Crystal record: Li4Zn5 (I4/mmm)

Li4Zn5 was derived from Cu4Zn5 (I4/mmm) by replacing Cu by Li.

Structure relaxed by r2SCAN in the program VASP. Relaxed separately: the machine-learned potential PET-OMat-S.

Computing times, on virtual CPUs of a shared Intel Xeon server
Method | k-points | One run
r2SCAN (VASP) | 9×9×9 | not given
r2SCAN (GPAW) | 9×9×9 | 9 min on 8 CPUs
PET-OMat-S | n/a | under 1 s on 1 CPU
One run is the wall time to compute the 9-atom cell from scratch, at fixed geometry with those k-points, plus any analysis of its bands, orbitals and charges, which differs between methods.

The density of states is a broadened average over interpolated bands, and can be 20% or more from the value at the Fermi level itself.

The crystal is tetragonal (I4/mmm). Its primitive cell in extended XYZ format, in Å:
9
Lattice="3.9438 3.9438 2.0538 -3.9438 -3.9438 2.0538 3.9438 -3.9438 -2.0538" pbc="T T T"
Li 2.649 -2.649 0
Li 1.294 -1.294 2.054
Li -1.294 -1.294 2.054
Li 1.294 1.294 2.054
Zn 0 0 0
Zn 0 -2.662 0
Zn 0 -5.225 0
Zn 2.662 0 0
Zn 5.225 0 0

Property | Method and value
Formation energy (eV/atom) | r2SCAN gives −0.157, PET-OMat-S gives −0.173
Volume per atom (Å³) | r2SCAN gives 14.20, PET-OMat-S gives 14.81
Density of states at E_F (states/eV per atom) | r2SCAN gives 0.26

It has no band gap in r2SCAN.

At 0 K, PET-OMat-S finds almost no stiffness against one strain.